Relaxed structures: AuTl2

Films of AuTl2 with (101) faces were cut to different thicknesses. Each has the bulk's composition, and bare surfaces. The in-plane lattice was held at the bulk's, and all atoms relaxed.

AuTl2 (I4/mcm), relaxed in PBEsol:
{"group": "I4/mcm", "cell": {"a": 7.192, "c": 5.631}, "sites": [["Au", "4a", 0, 0, 0.25], ["Tl", "8h", 0.1538, 0.3462, 0]]}

The (101) surface of AuTl2 (I4/mcm), 4.4 Å film, relaxed in PBEsol:
6
Lattice="5.8126 0 0 -1.3632 5.6505 0 0 0 16.0658" pbc="T T F"
Tl 0.436 2.336 6.067
Tl 4.104 4.596 7.043
Au 4.087 1.29 7.761
Au 2.085 3.004 8.305
Tl 0.705 5.348 9.023
Tl -0.076 1.957 9.999

The (101) surface of AuTl2 (I4/mcm), 6.7 Å film, relaxed in PBEsol:
9
Lattice="5.8126 0 0 -1.3632 5.6505 0 0 0 18.2826" pbc="T T F"
Tl 0.955 2.493 6.504
Tl 3.818 4.408 7.13
Au 4.271 1.48 7.48
Tl 0.739 5.403 8.215
Au 2.39 2.666 9.141
Tl -0.374 1.703 10.067
Au 0.796 4.216 10.802
Tl 3.75 4.463 11.153
Tl 2.559 1.23 11.779

The (101) surface of AuTl2 (I4/mcm), 8.9 Å film, relaxed in PBEsol:
12
Lattice="5.8126 0 0 -1.3632 5.6505 0 0 0 20.4993" pbc="T T F"
Tl 0.96 1.904 6.444
Tl 3.89 4.353 7.113
Au 3.977 1.331 7.299
Tl 0.763 5.15 8.642
Au 2.277 2.634 9.086
Tl 5.331 1.846 9.783
Tl 3.928 4.594 10.717
Au 1.169 3.807 11.413
Tl 2.683 1.291 11.858
Au -0.531 5.11 13.2
Tl -0.444 2.088 13.387
Tl 2.485 4.536 14.055

The (101) surface of AuTl2 (I4/mcm), 11.1 Å film, relaxed in PBEsol:
15
Lattice="5.8126 0 0 -1.3632 5.6505 0 0 0 22.7161" pbc="T T F"
Tl 1.053 1.933 6.441
Tl 3.899 4.444 7.038
Au 3.982 1.433 7.254
Tl 0.792 5.193 8.551
Au 2.448 2.843 9.129
Tl -0.36 1.923 9.678
Tl 4.079 4.712 10.957
Au 1.244 4.015 11.358
Tl 2.62 1.284 11.759
Tl -0.413 1.965 13.038
Au -0.177 4.91 13.588
Tl 2.496 3.851 14.165
Au 5.268 0.42 15.462
Tl 2.402 1.046 15.678
Tl -0.735 3.341 16.275
